Relaxed structures: Hf3TiPd2

One point defect at a time was put into Hf3TiPd2: Pd vacancy (13-fold site); Pd vacancy (8-fold site). The perfect cell has 24 atoms. Its lattice was held, and the atoms relaxed.

Hf3TiPd2 (P4mm), relaxed in r2SCAN:
{"group": "P4mm", "cell": {"a": 3.235, "c": 10.579}, "sites": [["Hf", "1a", 0, 0, 0.6717], ["Hf", "1a", 0, 0, 0.9991], ["Hf", "1b", 0.5, 0.5, 0.4812], ["Pd", "1a", 0, 0, 0.3165], ["Pd", "1b", 0.5, 0.5, 0.8373], ["Ti", "1b", 0.5, 0.5, 0.1713]]}

A neutral Pd vacancy (13-fold site) in Hf3TiPd2 (P4mm), 24-atom cell, relaxed in r2SCAN:
{"group": "I4mm", "cell": {"a": 6.47, "c": 21.159}, "sites": [["Hf", "2a", 0, 0, 0.1635], ["Hf", "2a", 0, 0, 0.5038], ["Hf", "2a", 0, 0, 0.6667], ["Hf", "2a", 0, 0, 0.997], ["Hf", "4b", 0, 0.5, 0.1647], ["Hf", "4b", 0, 0.5, 0.4996], ["Hf", "8c", 0.2466, 0.2466, 0.2606], ["Pd", "2a", 0, 0, 0.8416], ["Pd", "4b", 0, 0.5, 0.3412], ["Pd", "8c", 0.248, 0.248, 0.0816], ["Ti", "8c", 0.2429, 0.2429, 0.4128]]}

A neutral Pd vacancy (13-fold site) in Hf3TiPd2 (P4mm), 24-atom cell, relaxed in PBEsol:
{"group": "I4mm", "cell": {"a": 6.437, "c": 20.871}, "sites": [["Hf", "2a", 0, 0, 0.1631], ["Hf", "2a", 0, 0, 0.5041], ["Hf", "2a", 0, 0, 0.6668], ["Hf", "2a", 0, 0, 0.9965], ["Hf", "4b", 0, 0.5, 0.1647], ["Hf", "4b", 0, 0.5, 0.4995], ["Hf", "8c", 0.2461, 0.2461, 0.2608], ["Pd", "2a", 0, 0, 0.8417], ["Pd", "4b", 0, 0.5, 0.3415], ["Pd", "8c", 0.2475, 0.2475, 0.0815], ["Ti", "8c", 0.2419, 0.2419, 0.4127]]}

A neutral Pd vacancy (8-fold site) in Hf3TiPd2 (P4mm), 24-atom cell, relaxed in r2SCAN:
{"group": "I4mm", "cell": {"a": 6.47, "c": 21.159}, "sites": [["Hf", "2a", 0, 0, 0.0072], ["Hf", "2a", 0, 0, 0.5101], ["Hf", "4b", 0, 0.5, 0.0091], ["Hf", "8c", 0.2458, 0.2458, 0.2516], ["Hf", "8c", 0.2469, 0.2469, 0.4131], ["Pd", "2a", 0, 0, 0.8312], ["Pd", "4b", 0, 0.5, 0.3315], ["Pd", "8c", 0.249, 0.249, 0.5917], ["Ti", "2a", 0, 0, 0.1625], ["Ti", "2a", 0, 0, 0.667], ["Ti", "4b", 0, 0.5, 0.1649]]}

A neutral Pd vacancy (8-fold site) in Hf3TiPd2 (P4mm), 24-atom cell, relaxed in PBEsol:
{"group": "I4mm", "cell": {"a": 6.437, "c": 20.871}, "sites": [["Hf", "2a", 0, 0, 0.0068], ["Hf", "2a", 0, 0, 0.5104], ["Hf", "4b", 0, 0.5, 0.009], ["Hf", "8c", 0.245, 0.245, 0.2517], ["Hf", "8c", 0.2461, 0.2461, 0.4127], ["Pd", "2a", 0, 0, 0.8312], ["Pd", "4b", 0, 0.5, 0.3315], ["Pd", "8c", 0.2488, 0.2488, 0.592], ["Ti", "2a", 0, 0, 0.162], ["Ti", "2a", 0, 0, 0.6674], ["Ti", "4b", 0, 0.5, 0.165]]}
